Relaxed structures: HfPtS2Te2

A uniaxial stress strained a sheet of HfPtS2Te2 in its plane, at right angles to a shortest lattice vector. Positive strain is tensile. The atoms and the rest of the lattice relaxed, so that the only stress is the imposed one.

A sheet of HfPtS2Te2, +1% uniaxial strain in its plane, at right angles to a shortest lattice vector, relaxed in PBEsol (GPAW) (doubtful):
6
Lattice="0 3.7311 0 -6.1836 0 0 0 0 16.3149" pbc="T T F"
S -1.864 1.866 6.48
S -5.236 0 6.679
Hf -3.917 1.866 7.741
Pt -1.163 0 7.981
Te -0.133 1.866 9.536
Te -3.146 0 9.784

A sheet of HfPtS2Te2, +2% uniaxial strain in its plane, at right angles to a shortest lattice vector, relaxed in PBEsol (GPAW) (doubtful):
6
Lattice="0 3.7299 0 -6.2448 0 0 0 0 16.3149" pbc="T T F"
S -1.891 1.865 6.502
S -5.296 0 6.68
Hf -3.969 1.865 7.733
Pt -1.164 0 7.987
Te -0.128 1.865 9.535
Te -3.164 0 9.766

A sheet of HfPtS2Te2, +3% uniaxial strain in its plane, at right angles to a shortest lattice vector, relaxed in PBEsol (GPAW) (doubtful):
6
Lattice="0 3.7289 0 -6.306 0 0 0 0 16.3149" pbc="T T F"
S -1.915 1.864 6.525
S -5.356 0 6.679
Hf -4.023 1.864 7.723
Pt -1.163 0 7.995
Te -0.124 1.864 9.536
Te -3.184 0 9.745

A sheet of HfPtS2Te2, +3% uniaxial strain in its plane, at right angles to a shortest lattice vector, other dimensions held, relaxed in PBEsol (GPAW) (doubtful):
6
Lattice="0 3.7338 0 -6.306 0 0 0 0 16.3149" pbc="T T F"
S -1.915 1.867 6.527
S -5.356 0 6.681
Hf -4.023 1.867 7.723
Pt -1.163 0 7.995
Te -0.124 1.867 9.534
Te -3.184 0 9.745
